RbNiNb2O7 (Pmc21)

The starting structure is that of CsBiNb2O7 (Pmc21), with Bi replaced by Ni, and Cs replaced by Rb.

VASP relaxed the atoms and the lattice in PBE+U, with PBE PAW potentials (O, Ni_pv, Rb_sv, Nb_pv), a 520 eV cutoff, Gaussian smearing of 0.05 eV, U = 6.2 eV on Ni d and 2×4×4 k-points along the computed cell's own vectors. r2SCAN was run once at that geometry, with no U, from the same starting spins. The spins are collinear and spin–orbit coupling is left out, so no moment has an orbital part. An atom's moment is the part within a sphere round it, so the atoms' moments needn't add up to the cell's. In a test, such moments on V to Ni lay typically 0.2 to 0.4 μB from measured ordered moments. In a test, a search of spin orders like the one below ended with antiparallel spins for three in four known antiferromagnets, and with parallel ones for seven in eight ferromagnets.

Computing times, on virtual CPUs of a shared server
Method | k-points | Work | Runs | Total CPU time
PBE+U (VASP) | 2×4×4 | 1 cell of 22 atoms, relaxed | 12 | 9.4 h
r2SCAN (VASP) | 2×4×4 | 1 cell of 22 atoms, fixed geometry | 1 | 72 min
A total includes any relaxation, mostly from another method's geometry, and further runs for band edges, spin states, other properties or references, whose cells and meshes can differ.

A machine-learned potential finds that the relaxed structure, once disturbed, distorts and gains about 34 meV per atom or more. In a metal, r2SCAN tends to overstate moments. The PBE+U formation energy is against the pure elements, each relaxed by the same method but with no U on Ni. It includes the fitted corrections of Wang et al. (2021) that the Materials Project uses: −0.687 eV for each O and −2.541 eV for each Ni. In a test on known compounds, such values lay typically 0.05 eV per atom from measured enthalpies, and over 0.18 in one case of ten. It doesn't show whether the crystal is stable against other compounds.

The crystal is orthorhombic (Pmc21). Its 22-atom cell in fractional coordinates:
a, b, c = 10.962, 5.261, 5.419 Å; α, β, γ = 90°, 90°, 90°
O 0.8093 0.4188 0.0885
O 0.871 0.926 0.9459
O 0.3576 0.8024 0.2401
O 0.129 0.926 0.9459
O 0.129 0.074 0.4459
O 0 0.6187 0.3242
O 0.6424 0.1976 0.7401
O 0.8093 0.5812 0.5885
O 0 0.3813 0.8242
O 0.1907 0.5812 0.5885
O 0.6424 0.8024 0.2401
O 0.3576 0.1976 0.7401
O 0.1907 0.4188 0.0885
O 0.871 0.074 0.4459
Ni 0 0.2588 0.2328
Ni 0 0.7412 0.7328
Rb 0.5 0.2607 0.2376
Rb 0.5 0.7393 0.7376
Nb 0.8055 0.2435 0.7568
Nb 0.1945 0.7565 0.2568
Nb 0.8055 0.7565 0.2568
Nb 0.1945 0.2435 0.7568

Spin moments in μB, in the same order of atoms:
PBE+U: 0.16 0.05 0.05 0.05 0.05 0.48 0.05 0.16 0.48 0.16 0.05 0.05 0.16 0.05 1.84 1.84 0.00 0.00 −0.02 −0.02 −0.02 −0.02
r2SCAN: 0.14 0.10 0.03 0.10 0.10 0.52 0.03 0.14 0.52 0.14 0.03 0.03 0.14 0.10 1.81 1.81 0.00 0.00 −0.02 −0.02 −0.02 −0.02

Property | Method and value
Net spin moment of the 22-atom cell | PBE+U gives 6.00 μB, r2SCAN gives 6.00 μB
Formation energy | PBE+U gives −2.374 eV/atom
Volume | PBE+U gives 14.21 Å³ per atom

In PBE+U the state given has parallel spins, and no gap or one of under 0.1 eV. Its spins started with sizes of 3 μB on Ni and 0.6 μB on Nb. The crystal was first relaxed from a start with parallel spins, and one other pattern of signs was then tried at that geometry. The first state is the one given. The other had antiparallel spins that cancel, and lay 690 meV per atom of Ni above it. An order that wasn't tried may lie lower. The relaxation kept the symmetry of the atoms and their starting spins. Any distortions of under 0.02 Å were then averaged out.